Relaxed structures: WTeSe

Sheets with different numbers of (001) layers were taken from layered WTeSe, stacked as in the bulk. Indices refer to the conventional cell of the ordered crystal (Pm). Each sheet stands free in vacuum, and its atoms and in-plane lattice relaxed.

WTeSe (Pm), relaxed in PBE+D3(BJ) (VASP):
{"group": "Pm", "cell": {"a": 6.088, "b": 3.368, "c": 13.175, "beta": 94.13}, "sites": [["Se", "1b", 0.1088, 0.5, 0.853], ["Se", "1b", 0.35, 0.5, 0.3945], ["Se", "1b", 0.7319, 0.5, 0.6318], ["Se", "1b", 0.8002, 0.5, 0.0905], ["Te", "1a", 0.2345, 0, 0.6121], ["Te", "1a", 0.3144, 0, 0.1565], ["Te", "1a", 0.6167, 0, 0.8728], ["Te", "1a", 0.8434, 0, 0.3283], ["W", "1a", 0.0245, 0, 0.9874], ["W", "1a", 0.6066, 0, 0.4975], ["W", "1b", 0.3958, 0.5, 0.0025], ["W", "1b", 0.9733, 0.5, 0.4823]]}

A sheet of WTeSe (Pm), 1 layer, relaxed in PBE+D3(BJ) (VASP):
6
Lattice="3.3552 0 0 0 6.0767 0 0 0 16.9886" pbc="T T F"
Te 0 4.305 6.504
Se 1.678 1.305 7.333
W 1.678 3.678 8.534
W 0 5.925 8.718
Te 0 2.207 10.246
Se 1.678 5.291 10.498

A sheet of WTeSe (Pm), 2 layers, relaxed in PBE+D3(BJ) (VASP):
12
Lattice="3.3581 0 0 0 6.0793 0 0 0 23.8824" pbc="T T F"
Te 0 4.298 6.485
Se 1.679 1.292 7.311
W 1.679 3.667 8.512
W 0 5.915 8.701
Te 0 2.199 10.213
Se 1.679 5.275 10.473
Se 1.679 1.297 13.408
Te 0 4.295 13.668
W 0 1.932 15.182
W 1.679 5.762 15.37
Se 1.679 3.389 16.569
Te 0 0.314 17.397

A sheet of WTeSe (Pm), 3 layers, relaxed in PBE+D3(BJ) (VASP):
18
Lattice="3.3631 0 0 0 6.0824 0 0 0 30.1265" pbc="T T F"
Te 0 4.314 6.479
Se 1.682 1.306 7.305
W 1.682 3.682 8.504
W 0 5.931 8.694
Te 0 2.213 10.203
Se 1.682 5.292 10.465
Se 1.682 1.301 13.391
Te 0 4.308 13.649
W 0 1.936 15.159
W 1.682 5.774 15.358
Se 1.682 3.4 16.516
Te 0 0.333 17.384
Te 0 3.354 19.662
Se 1.682 0.338 20.531
W 1.682 2.713 21.69
W 0 4.956 21.887
Te 0 1.244 23.408
Se 1.682 4.321 23.66
